Relaxed structures: SnO

In SnO, every Sn atom was replaced by Mg, Ni, Ge or Pb. Each began in the structure of SnO, and the atoms and the lattice relaxed within its symmetry.

SnO (Cmc21), unstable to distortion according to a learned potential, relaxed in rVV10:
{"group": "Cmc2_1", "cell": {"a": 4.62, "b": 5.314, "c": 12.235}, "sites": [["O", "4a", 0, 0.0288, 0.8219], ["O", "4a", 0, 0.4666, 0.9489], ["Sn", "4a", 0, 0.064, 0.9997], ["Sn", "4a", 0, 0.4314, 0.7711]]}

GeO (Cmc21), unstable to distortion according to a learned potential, relaxed in rVV10:
{"group": "Cmc2_1", "cell": {"a": 4.575, "b": 4.872, "c": 11.203}, "sites": [["Ge", "4a", 0, 0.0851, 0.9958], ["Ge", "4a", 0, 0.4394, 0.7751], ["O", "4a", 0, 0.0412, 0.8208], ["O", "4a", 0, 0.4838, 0.95]]}

PbO (P4/nmm), unstable to distortion according to a learned potential, relaxed in rVV10:
{"group": "P4/nmm", "origin": 2, "cell": {"a": 3.564, "c": 6.064}, "sites": [["O", "2c", 0.25, 0.25, 0.8562], ["Pb", "2c", 0.25, 0.25, 0.231]]}

PbO (Cmc21), held on the lattice of SnO, relaxed in rVV10:
{"group": "Cmc2_1", "cell": {"a": 4.62, "b": 5.315, "c": 12.236}, "sites": [["O", "4a", 0, 0.0173, 0.8174], ["O", "4a", 0, 0.4744, 0.9534], ["Pb", "4a", 0, 0.0461, 0.0051], ["Pb", "4a", 0, 0.446, 0.7656]]}
